Tl2Te5 (C2/c)

This crystal was built from In2Te5 (C2/c) by replacing In by Tl.

Method
We optimised the atoms and lattice with plane-wave rVV10 in our DFT code, keeping the symmetry.

Computing times, on virtual CPUs of a shared AMD EPYC server
Method | k-points | One run
rVV10 (our DFT code) | 7×7×7 | 5 min on 16 CPUs
One run is the wall time to compute the 42-atom cell from scratch, at fixed geometry with those k-points, plus any analysis of its bands, orbitals and charges, which differs between methods.

An atom moved by 1.5 Å as the cell relaxed, so its bonds may not be those that it was built with. The cell's proportions changed by 22% as it relaxed. The density of states is a broadened average over interpolated bands, and can be 20% or more from the value at the Fermi level itself. The geometry comes from the rVV10 functional, which tends to make lattice constants too large, by up to about 3%.

Structure
data_Tl2Te5
_symmetry_space_group_name_H-M 'C2/c'
_symmetry_Int_Tables_number 15
_cell_length_a 16.729
_cell_length_b 4.585
_cell_length_c 40.195
_cell_angle_alpha 90
_cell_angle_beta 91.21
_cell_angle_gamma 90
loop_
_atom_site_label
_atom_site_fract_x
_atom_site_fract_y
_atom_site_fract_z
Tl1 0.0157 0.0065 0.9486
Tl2 0.3301 0.0097 0.6067
Tl3 0.3316 0.0102 0.2816
Te1 0.0349 0.0093 0.8737
Te2 0.3859 0.0066 0.5252
Te3 0.1311 0.0021 0.1454
Te4 0.1646 0.4919 0.0904
Te5 0.1621 0.0027 0.5398
Te6 0.295 0.0107 0.1965
Te7 0.0355 0.4975 0.3013
Te8 0 0.0077 0.25

Properties
Property | rVV10
Formation energy (eV/atom) | −0.025
Volume per atom (Å³) | 36.70
Density of states within 0.4 eV of E_F (states/eV per atom) | 0.41

It has no band gap in rVV10, and the states at the Fermi level are mainly Te p. r2SCAN+rVV10 in the program VASP has no result, as its relaxation didn't settle in 14 steps.